Relaxed structures: ZrTa5C6

A uniaxial stress strained ZrTa5C6 along [11-20]. Positive strain is tensile. Indices refer to the conventional cell of the ordered crystal (P-3m1). On the cubic axes of the simpler crystal in which Zr and Ta aren't told apart, [11-20] is of the type <110>. The atoms and the rest of the lattice relaxed, so that the only stress is the imposed one.

ZrTa5C6 (P-3m1), -1% uniaxial strain along [11-20], relaxed in r2SCAN:
{"group": "C2/m", "cell": {"a": 5.521, "b": 3.149, "c": 15.635, "beta": 90.12}, "sites": [["C", "4i", 0, 0, 0.254], ["C", "4i", 0.1667, 0.5, 0.4179], ["C", "4i", 0.1668, 0.5, 0.9091], ["Ta", "2c", 0, 0, 0.5], ["Ta", "4i", 0.1666, 0.5, 0.1711], ["Ta", "4i", 0.1667, 0.5, 0.6645], ["Zr", "2a", 0, 0, 0]]}

ZrTa5C6 (P-3m1), -1% uniaxial strain along [11-20], relaxed in PBEsol:
{"group": "C2/m", "cell": {"a": 5.491, "b": 3.132, "c": 15.549, "beta": 90.14}, "sites": [["C", "4i", 0, 0, 0.2537], ["C", "4i", 0.1667, 0.5, 0.4179], ["C", "4i", 0.1668, 0.5, 0.9094], ["Ta", "2c", 0, 0, 0.5], ["Ta", "4i", 0.1666, 0.5, 0.1709], ["Ta", "4i", 0.1667, 0.5, 0.6645], ["Zr", "2a", 0, 0, 0]]}

ZrTa5C6 (P-3m1), +1% uniaxial strain along [11-20], relaxed in r2SCAN:
{"group": "C2/m", "cell": {"a": 5.498, "b": 3.213, "c": 15.558, "beta": 90.1}, "sites": [["C", "4i", 0, 0, 0.746], ["C", "4i", 0.1665, 0.5, 0.091], ["C", "4i", 0.1667, 0.5, 0.582], ["Ta", "2c", 0, 0, 0.5], ["Ta", "4i", 0.1666, 0.5, 0.3355], ["Ta", "4i", 0.1668, 0.5, 0.8288], ["Zr", "2a", 0, 0, 0]]}

ZrTa5C6 (P-3m1), +1% uniaxial strain along [11-20], relaxed in PBEsol:
{"group": "C2/m", "cell": {"a": 5.467, "b": 3.195, "c": 15.467, "beta": 90.13}, "sites": [["C", "4i", 0, 0, 0.7462], ["C", "4i", 0.1666, 0.5, 0.0906], ["C", "4i", 0.1667, 0.5, 0.5821], ["Ta", "2c", 0, 0, 0.5], ["Ta", "4i", 0.1666, 0.5, 0.3355], ["Ta", "4i", 0.1668, 0.5, 0.829], ["Zr", "2a", 0, 0, 0]]}

ZrTa5C6 (P-3m1), +2% uniaxial strain along [11-20], relaxed in r2SCAN:
{"group": "C2/m", "cell": {"a": 5.486, "b": 3.245, "c": 15.52, "beta": 90.2}, "sites": [["C", "4i", 0, 0, 0.7459], ["C", "4i", 0.1664, 0.5, 0.091], ["C", "4i", 0.1667, 0.5, 0.582], ["Ta", "2c", 0, 0, 0.5], ["Ta", "4i", 0.1665, 0.5, 0.3356], ["Ta", "4i", 0.1669, 0.5, 0.8288], ["Zr", "2a", 0, 0, 0]]}

ZrTa5C6 (P-3m1), +2% uniaxial strain along [11-20], relaxed in PBEsol:
{"group": "C2/m", "cell": {"a": 5.455, "b": 3.226, "c": 15.428, "beta": 90.25}, "sites": [["C", "4i", 0.0001, 0, 0.7462], ["C", "4i", 0.1664, 0.5, 0.0906], ["C", "4i", 0.1667, 0.5, 0.5821], ["Ta", "2c", 0, 0, 0.5], ["Ta", "4i", 0.1665, 0.5, 0.3356], ["Ta", "4i", 0.1669, 0.5, 0.829], ["Zr", "2a", 0, 0, 0]]}

ZrTa5C6 (P-3m1), +2% uniaxial strain along [11-20], other dimensions held, relaxed in r2SCAN:
{"group": "C2/m", "cell": {"a": 5.509, "b": 3.245, "c": 15.595, "beta": 90.0}, "sites": [["C", "4i", 0, 0, 0.2541], ["C", "4i", 0.1665, 0.5, 0.0911], ["C", "4i", 0.1667, 0.5, 0.582], ["Ta", "2c", 0, 0, 0.5], ["Ta", "4i", 0.1665, 0.5, 0.3356], ["Ta", "4i", 0.1668, 0.5, 0.8287], ["Zr", "2a", 0, 0, 0]]}

ZrTa5C6 (P-3m1), +2% uniaxial strain along [11-20], other dimensions held, relaxed in PBEsol:
{"group": "C2/m", "cell": {"a": 5.479, "b": 3.226, "c": 15.507, "beta": 90.0}, "sites": [["C", "4i", 0.0001, 0, 0.2539], ["C", "4i", 0.1666, 0.5, 0.0907], ["C", "4i", 0.1667, 0.5, 0.5821], ["Ta", "2c", 0, 0, 0.5], ["Ta", "4i", 0.1666, 0.5, 0.3356], ["Ta", "4i", 0.1667, 0.5, 0.8289], ["Zr", "2a", 0, 0, 0]]}
